Crystal record: Pd3Zn2O8 (C2/m)

The starting structure is a calculated one from the Alexandria database (agm005625466).

Method
HSE06: hybrid DFT (our DFT code), gave the structure
r2SCAN: meta-GGA DFT (our DFT code), relaxed for itself
MACE-MPA-0: machine-learned potential, relaxed for itself

Computing times, on virtual CPUs of a shared AMD EPYC server
Method | k-points | One run
HSE06 (our DFT code) | 5×5×5 | 95 s on 2 CPUs
r2SCAN (our DFT code) | 5×5×5 | 47 s on 1 CPU
rMS-RPBEl (VASP) | 5×5×5 | not given
r2SCAN+rVV10 (our DFT code) | 5×5×5 | 29 s on 1 CPU
HISS (our DFT code) | 3×3×3 | 54 s on 1 CPU
MACE-MPA-0 | n/a | under 1 s on 1 CPU
One run is the wall time to compute the 13-atom cell from scratch, at fixed geometry with those k-points, plus any analysis of its bands, orbitals and charges, which differs between methods. Semilocal runs correct the energies, forces and stresses of HISS (our DFT code) for a coarse k-mesh, and a single run's time leaves them out.

Structure
The crystal is monoclinic (C2/m). Its primitive cell in POSCAR format:
Pd3Zn2O8
1.0
4.8946 -2.9517 0.0009
4.8946 2.9517 0.0009
-1.0537 0 5.0432
O Zn Pd
8 2 3
Direct
0.1033 0.1033 0.37
0.8967 0.8967 0.63
0.3938 0.3938 0.6108
0.6062 0.6062 0.3892
0.894 0.3458 0.8633
0.106 0.6542 0.1367
0.6542 0.106 0.1367
0.3458 0.894 0.8633
0.2992 0.2992 0.9092
0.7008 0.7008 0.0908
0 0 0
0.7487 0.2513 0.5
0.2513 0.7487 0.5

Properties
Property | Method and value
Band gap (eV) | HSE06 gives 2.63, r2SCAN gives 1.25
Formation energy (eV/atom) | HSE06 gives −0.672, r2SCAN gives −0.831, MACE-MPA-0 gives −0.814
Volume per atom (Å³) | HSE06 gives 11.21, r2SCAN gives 11.24, MACE-MPA-0 gives 11.77
Bulk modulus (GPa) | MACE-MPA-0 gives 123
Harmonic-mean hole mass (m_e) | r2SCAN gives 2.71
Shear modulus (GPa) | MACE-MPA-0 gives 37

In HSE06 the gap is indirect. The hybrid HISS in our DFT code disagrees on the harmonic-mean hole mass, giving 3.75 m_e.

Stability
At 0 K, PBEsol in our DFT code finds no imaginary vibration at the zone centre.